Relaxed structures: AgCuO

Biaxial strain was applied to AgCuO in the (100) plane. Positive strain is tensile. The atoms and the rest of the lattice relaxed, so that the only stress is the imposed one.

AgCuO (Cmcm), unstable to distortion according to a learned potential, relaxed in PBEsol (VASP):
{"group": "Cmcm", "cell": {"a": 4.629, "b": 5.866, "c": 5.852}, "sites": [["Ag", "4c", 0, 0.0927, 0.75], ["Cu", "4b", 0, 0.5, 0], ["O", "4c", 0, 0.3144, 0.25]]}

AgCuO (Cmcm), -3% biaxial strain in the (100) plane, relaxed in PBEsol (VASP):
{"group": "Cmcm", "cell": {"a": 4.786, "b": 5.69, "c": 5.676}, "sites": [["Ag", "4c", 0, 0.0978, 0.75], ["Cu", "4b", 0, 0.5, 0], ["O", "4c", 0, 0.3012, 0.25]]}

AgCuO (Cmcm), -1.5% biaxial strain in the (100) plane, relaxed in PBEsol (VASP):
{"group": "Cmcm", "cell": {"a": 4.701, "b": 5.778, "c": 5.764}, "sites": [["Ag", "4c", 0, 0.0952, 0.75], ["Cu", "4b", 0, 0.5, 0], ["O", "4c", 0, 0.3076, 0.25]]}

AgCuO (Cmcm), +1.5% biaxial strain in the (100) plane, relaxed in PBEsol (VASP):
{"group": "Cmcm", "cell": {"a": 4.569, "b": 5.954, "c": 5.939}, "sites": [["Ag", "4c", 0, 0.0906, 0.75], ["Cu", "4b", 0, 0.5, 0], ["O", "4c", 0, 0.3215, 0.25]]}

AgCuO (Cmcm), +3% biaxial strain in the (100) plane, relaxed in PBEsol (VASP):
{"group": "Cmcm", "cell": {"a": 4.517, "b": 6.041, "c": 6.027}, "sites": [["Ag", "4c", 0, 0.0903, 0.75], ["Cu", "4b", 0, 0.5, 0], ["O", "4c", 0, 0.3288, 0.25]]}

AgCuO (Cmcm), +3% biaxial strain in the (100) plane, other dimensions held, relaxed in PBEsol (VASP):
{"group": "Cmcm", "cell": {"a": 4.629, "b": 6.041, "c": 6.027}, "sites": [["Ag", "4c", 0, 0.0843, 0.75], ["Cu", "4b", 0, 0.5, 0], ["O", "4c", 0, 0.3297, 0.25]]}
